Relaxed structures: Mn3Ga2Al2

The outermost plane of Al on both faces of a (100) film of Mn3Ga2Al2 was replaced by In, Sn or Tl. The film has 14 atoms in its cell. They relaxed, at the in-plane lattice that an earlier step gave it.

A (100) film of Mn3Ga2Al2, about 8 Å thick (on the ordered crystal's own axes), spin-polarized, relaxed in PBEsol:
14
Lattice="3.6577 0 0 0 6.2005 0 0 0 20.4393" pbc="T T F"
Ga 0 4.958 6.733
Al 1.829 3.034 7.095
Mn 0 1.177 7.513
Mn 1.829 5.449 8.257
Mn 0 3.499 8.881
Al 1.829 1.624 9.269
Ga 0 5.911 9.902
Ga 1.829 4.077 10.537
Al 0 2.164 11.17
Mn 1.829 0.289 11.559
Mn 0 4.539 12.182
Mn 1.829 2.611 12.927
Al 0 0.754 13.345
Ga 1.829 5.03 13.707

A (100) film of Mn3Ga2Al2, about 8 Å thick (on the ordered crystal's own axes), spin-polarized, relaxed in r2SCAN (doubtful):
14
Lattice="3.6577 0 0 0 6.2005 0 0 0 20.4393" pbc="T T F"
Ga 0 4.794 6.477
Al 1.829 2.949 6.909
Mn 0 1.065 7.33
Mn 1.829 5.346 8.161
Mn 0 3.464 8.829
Al 1.829 1.605 9.173
Ga 0 5.932 9.869
Ga 1.829 4.057 10.571
Al 0 2.183 11.266
Mn 1.829 0.324 11.611
Mn 0 4.642 12.279
Mn 1.829 2.723 13.11
Al 0 0.839 13.53
Ga 1.829 5.194 13.963

A (100) film of Mn3Ga2Al2, about 8 Å thick (on the ordered crystal's own axes), with In for the outermost Al, spin-polarized, relaxed in PBEsol:
14
Lattice="3.6577 0 0 0 6.2005 0 0 0 19.9735" pbc="T T F"
In 1.829 2.904 6.436
Ga 0 4.967 6.463
Mn 0 1.1 7.312
Mn 1.829 5.435 8.03
Mn 0 3.507 8.641
Al 1.829 1.657 9.01
Ga 0 5.928 9.677
Ga 1.829 4.061 10.297
Al 0 2.131 10.963
Mn 1.829 0.281 11.333
Mn 0 4.553 11.943
Mn 1.829 2.688 12.662
In 0 0.884 13.538
Ga 1.829 5.022 13.511

A (100) film of Mn3Ga2Al2, about 8 Å thick (on the ordered crystal's own axes), with In for the outermost Al, spin-polarized, relaxed in r2SCAN (doubtful):
14
Lattice="3.6577 0 0 0 6.2005 0 0 0 19.9735" pbc="T T F"
In 1.829 2.76 6.089
Ga 0 4.804 6.228
Mn 0 0.991 7.124
Mn 1.829 5.339 7.942
Mn 0 3.483 8.599
Al 1.829 1.639 8.898
Ga 0 5.964 9.639
Ga 1.829 4.024 10.334
Al 0 2.15 11.076
Mn 1.829 0.305 11.374
Mn 0 4.649 12.032
Mn 1.829 2.797 12.85
Ga 1.829 5.184 13.746
In 0 1.028 13.885

A (100) film of Mn3Ga2Al2, about 8 Å thick (on the ordered crystal's own axes), with Sn for the outermost Al, spin-polarized, relaxed in PBEsol:
14
Lattice="3.6577 0 0 0 6.2005 0 0 0 19.9735" pbc="T T F"
Ga 0 5.041 6.368
Sn 1.829 2.942 6.459
Mn 0 1.119 7.303
Mn 1.829 5.427 8.02
Mn 0 3.508 8.605
Al 1.829 1.649 9.016
Ga 0 5.928 9.678
Ga 1.829 4.061 10.296
Al 0 2.139 10.957
Mn 1.829 0.281 11.369
Mn 0 4.562 11.953
Mn 1.829 2.669 12.67
Sn 0 0.846 13.515
Ga 1.829 4.948 13.606

A (100) film of Mn3Ga2Al2, about 8 Å thick (on the ordered crystal's own axes), with Sn for the outermost Al, spin-polarized, relaxed in r2SCAN:
14
Lattice="3.6577 0 0 0 6.2005 0 0 0 19.9735" pbc="T T F"
Ga 0 4.949 6.196
Sn 1.829 2.895 6.278
Mn 0 1.069 7.177
Mn 1.829 5.375 7.946
Mn 0 3.496 8.565
Al 1.829 1.643 8.952
Ga 0 5.955 9.663
Ga 1.829 4.034 10.311
Al 0 2.145 11.022
Mn 1.829 0.292 11.408
Mn 0 4.614 12.027
Mn 1.829 2.719 12.797
Sn 0 0.894 13.695
Ga 1.829 5.039 13.778

A (100) film of Mn3Ga2Al2, about 8 Å thick (on the ordered crystal's own axes), with Tl for the outermost Al, spin-polarized, relaxed in PBEsol:
14
Lattice="3.6577 0 0 0 6.2005 0 0 0 19.9735" pbc="T T F"
Tl 1.829 2.696 6.027
Ga 0 4.807 6.501
Mn 0 0.998 7.266
Mn 1.829 5.389 8.049
Mn 0 3.481 8.67
Al 1.829 1.674 8.935
Ga 0 5.947 9.668
Ga 1.829 4.041 10.306
Al 0 2.114 11.038
Mn 1.829 0.307 11.304
Mn 0 4.6 11.925
Mn 1.829 2.79 12.708
Ga 1.829 5.181 13.473
Tl 0 1.092 13.946

A (100) film of Mn3Ga2Al2, about 8 Å thick (on the ordered crystal's own axes), with Tl for the outermost Al, spin-polarized, relaxed in r2SCAN:
14
Lattice="3.6577 0 0 0 6.2005 0 0 0 19.9735" pbc="T T F"
Tl 1.829 2.627 5.622
Ga 0 4.728 6.294
Mn 0 0.997 7.115
Mn 1.829 5.35 7.955
Mn 0 3.492 8.597
Al 1.829 1.658 8.881
Ga 0 5.974 9.651
Ga 1.829 4.015 10.323
Al 0 2.13 11.092
Mn 1.829 0.296 11.376
Mn 0 4.638 12.018
Mn 1.829 2.791 12.859
Ga 1.829 5.26 13.679
Tl 0 1.162 14.351
